Relaxed structures: SrMnO3

In SrMnO3, the spins of the Mn atoms were started parallel, alternating in sign from one plane of Mn to the next, or absent. Indices refer to the conventional cell of the ordered crystal (R-3c). On the cubic axes of the simpler crystal in which Mn and Sr aren't told apart, (0001) is of the type {111}. The atoms, the lattice and the sizes of the moments relaxed in each state.

SrMnO3 (R-3c), spins ferromagnetic, relaxed in PBEsol:
{"group": "R-3c", "cell": {"a": 5.367, "c": 13.029}, "sites": [["Mn", "6b", 0, 0, 0], ["O", "18e", 0, 0.4668, 0.25], ["Sr", "6a", 0, 0, 0.25]]}

SrMnO3 (R-3c), spins ferromagnetic, relaxed in HSE06:
{"group": "R-3c", "cell": {"a": 5.361, "c": 13.102}, "sites": [["Mn", "6b", 0, 0, 0], ["O", "18e", 0, 0.4819, 0.25], ["Sr", "6a", 0, 0, 0.25]]}

SrMnO3 (R-3c), spins alternating (0001) planes, relaxed in PBEsol:
{"group": "R-3c", "cell": {"a": 5.327, "c": 13.049}, "sites": [["Mn", "6b", 0, 0, 0], ["O", "18e", 0, 0.4981, 0.75], ["Sr", "6a", 0, 0, 0.25]]}

SrMnO3 (R-3c), spins alternating (0001) planes, relaxed in HSE06:
{"group": "R-3c", "cell": {"a": 5.346, "c": 13.091}, "sites": [["Mn", "6b", 0, 0, 0], ["O", "18e", 0, 0.4995, 0.25], ["Sr", "6a", 0, 0, 0.25]]}

SrMnO3 (R-3c), no spin, relaxed in PBEsol:
{"group": "R-3c", "cell": {"a": 5.293, "c": 12.965}, "sites": [["Mn", "6b", 0, 0, 0], ["O", "18e", 0, 0.4997, 0.75], ["Sr", "6a", 0, 0, 0.25]]}
